Computed properties of V2ZrTiSi4 (Pm)

V2ZrTiSi4 was built from Hf2ZrTiSi4 (Pm; itself made from TiSi by substitution) by replacing Hf by V.

How was it computed?
VASP relaxed the cell in r2SCAN, with PBE PAW potentials (Si, Ti_sv, V_sv, Zr_sv), a 500 eV cutoff, Gaussian smearing of 0.1 eV. That geometry also served for WC (GPAW). A copy was also relaxed with PBEsol (VASP) and the machine-learned potential PET-OMAD-S.

Computing times, on virtual CPUs of a shared Intel Xeon server
Method | k-points | One run
r2SCAN (VASP) | 8×10×6 | not given
PBEsol (VASP) | 8×10×6 | not given
WC (GPAW) | 8×10×6 | 4 min on 4 CPUs
MS2 (VASP) | 8×10×6 | not given
PET-OMAD-S | n/a | under 1 s on 1 CPU
One run is the wall time to compute the 8-atom cell from scratch, at fixed geometry with those k-points, plus any analysis of its bands, orbitals and charges, which differs between methods.

The density of states is a broadened average over interpolated bands, and can be 20% or more from the value at the Fermi level itself.

What does the calculation predict?
Property | r2SCAN | PBEsol | PET-OMAD-S | WC
Formation energy (eV/atom) | −0.574 | −0.629 | −0.654 | n/a
Volume per atom (Å³) | 14.67 | 14.45 | 14.40 | n/a
Bulk modulus (GPa) | n/a | n/a | 156 | n/a
Density of states at E_F (states/eV per atom) | 0.60 | 0.67 | n/a | 0.68

It has no band gap in r2SCAN, and the states at the Fermi level are mainly V d.

What is known of its stability?
At 0 K, PET-OMAD-S finds no imaginary vibration in a supercell of 64 atoms.

Where are the atoms?
The crystal is monoclinic (Pm). Its primitive cell in POSCAR format:
V2ZrTiSi4
1.0
4.976 0 -0.0075
0 -3.6657 0
0.0788 0 -6.436
Si Ti Zr V
4 1 1 2
Direct
0.8677 0.5 0.5571
0.1456 0 0.4625
0.3472 0 0.9496
0.6367 0.5 0.0295
0.8686 0 0.8252
0.6339 0 0.3232
0.3761 0.5 0.6774
0.1241 0.5 0.1754